Crystal record: CoAl2 (Cmmm)

CoAl2 was modelled from TiAl2 (Cmmm) by replacing Ti by Co.

The geometry is from LDA (VASP, 450 eV cutoff) under symmetry constraints. Values from the machine-learned potential SevenNet-l3i5 follow a separate relaxation.

Computing times, on virtual CPUs of a shared server
Method | k-points | One run
LDA (VASP) | 10×10×9 | 2.1 min on 1 CPU
SevenNet-l3i5 | n/a | under 1 s on 1 CPU
One run is the wall time to compute the 6-atom cell from scratch, at fixed geometry with those k-points, plus any analysis of its bands, orbitals and charges, which differs between methods.

The cell's proportions changed by 43% as it relaxed. A machine-learned potential finds that this structure, once disturbed, distorts and gains at least 41 meV per atom. The density of states is a broadened average over interpolated bands, and can be 20% or more from the value at the Fermi level itself. The properties listed below are for a state with no moment on Co.

Property | Method and value
Formation energy (eV/atom) | LDA gives −0.384, SevenNet-l3i5 gives −0.400
Volume per atom (Å³) | LDA gives 12.23, SevenNet-l3i5 gives 12.83
Density of states at E_F (states/eV per atom) | LDA gives 0.42

It has no band gap in LDA, and the states at the Fermi level are mainly Co d. The force field EAM has no result, as it relaxes the crystal to another structure.

At 0 K, SevenNet-l3i5 finds it unstable against strain.

The crystal is orthorhombic (Cmmm). Its primitive cell in POSCAR format:
CoAl2
1.0
2.0567 -6.1053 0
2.0567 6.1053 0
0 0 2.923
Al Co
4 2
Direct
0.5 0.5 0
0 0 0.5
0.6807 0.3193 0.5
0.3193 0.6807 0.5
0.8407 0.1593 0
0.1593 0.8407 0